ZrNiCuIn (F-43m)

This crystal was derived from ZrRhCuIn (F-43m) by replacing Rh by Ni.

We optimised the atoms and lattice with plane-wave r2SCAN in VASP, keeping the symmetry. We then ran the hybrid HSE06 (VASP) and RPA@r2SCAN (VASP) on the result. For comparison we relaxed it with the machine-learned potential PET-OMat-S.

Computing times, on virtual CPUs of a shared Intel Xeon server
Method | k-points | One run
r2SCAN (VASP) | 9×9×9 | not given
r2SCAN (GPAW) | 9×9×9 | 2.7 min on 2 CPUs
MGGAC (VASP) | 9×9×9 | not given
TPSS (VASP) | 9×9×9 | not given
HSE06 (VASP) | 8×8×8 | not given
RPA@r2SCAN (VASP) | n/a | not given
PET-OMat-S | n/a | under 1 s on 1 CPU
One run is the wall time to compute the 4-atom cell from scratch, at fixed geometry with those k-points, plus any analysis of its bands, orbitals and charges, which differs between methods. HSE06 (VASP) takes its exact exchange from every second k-point along each axis. The RPA's time for a cell covers about twenty starts of its program, on the primitive cell and several k-meshes, which count as one run.

The properties listed below are for a state with no moment on Ni. The RPA's numerical error is about 5 meV per atom in a crystal with a clear gap and 15 in one without, or at times three times that, so it doesn't resolve smaller differences. Its formation energies count from magnetic elements whose own energies can be 0.1 to 0.2 eV per atom off. The Fermi velocity is from interpolated bands, which at times puts it 10 to 20% too low. HSE06 tends to make a metal's bands too wide and its moments too large, so a GGA is often nearer to measurement. The density of states is a broadened average over interpolated bands, and can be 20% or more from the value at the Fermi level itself.

The crystal is cubic (F-43m). Its primitive cell in POSCAR format:
ZrNiCuIn
1.0
0 3.1622 3.1622
3.1622 0 3.1622
3.1622 3.1622 0
Cu Zr Ni In
1 1 1 1
Direct
0.25 0.25 0.25
0 0 0
0.75 0.75 0.75
0.5 0.5 0.5

Formation energy (eV/atom): r2SCAN gives −0.387, RPA@r2SCAN gives −0.400, PET-OMat-S gives −0.351
Volume per atom (Å³): r2SCAN gives 15.81, PET-OMat-S gives 16.08
Bulk modulus (GPa): PET-OMat-S gives 126
Density of states at E_F (states/eV per atom): r2SCAN gives 0.40, HSE06 gives 0.26
Mean Fermi velocity (10⁵ m/s): r2SCAN gives 4.1, HSE06 gives 5.9

It has no band gap in r2SCAN, and the states at the Fermi level are mainly Ni d and Zr d. It has none in HSE06 either.

At 0 K, PET-OMat-S finds no imaginary vibration in a supercell of 32 atoms.